Relaxed structures: Hf2CN

The C and N atoms of Hf2CN were arranged in different patterns on the sites that they share. All patterns used one cell of 12 atoms with 6 of these sites, and the atoms and the lattice relaxed.

Hf2CN (C2/m), P-3m1 order, relaxed in PBE:
{"group": "C2/m", "cell": {"a": 5.544, "b": 3.201, "c": 5.517, "beta": 90.01}, "sites": [["C", "2a", 0, 0, 0], ["Hf", "4i", 0.1666, 0.5, 0.7552], ["N", "2c", 0, 0, 0.5]]}

Hf2CN (Cm), relaxed in PBE:
{"group": "Cm", "cell": {"a": 16.703, "b": 3.219, "c": 5.446, "beta": 90.03}, "sites": [["C", "2a", 0.0005, 0, 0.9999], ["C", "2a", 0.0014, 0, 0.5002], ["C", "2a", 0.3313, 0, 0.5], ["Hf", "2a", 0.0565, 0.5, 0.25], ["Hf", "2a", 0.1124, 0, 0.7492], ["Hf", "2a", 0.2227, 0, 0.2509], ["Hf", "2a", 0.2777, 0.5, 0.7457], ["Hf", "2a", 0.3876, 0.5, 0.2541], ["Hf", "2a", 0.4436, 0, 0.75], ["N", "2a", 0.1675, 0.5, 0.5], ["N", "2a", 0.1682, 0.5, 0.9995], ["N", "2a", 0.3306, 0, 0.0005]]}
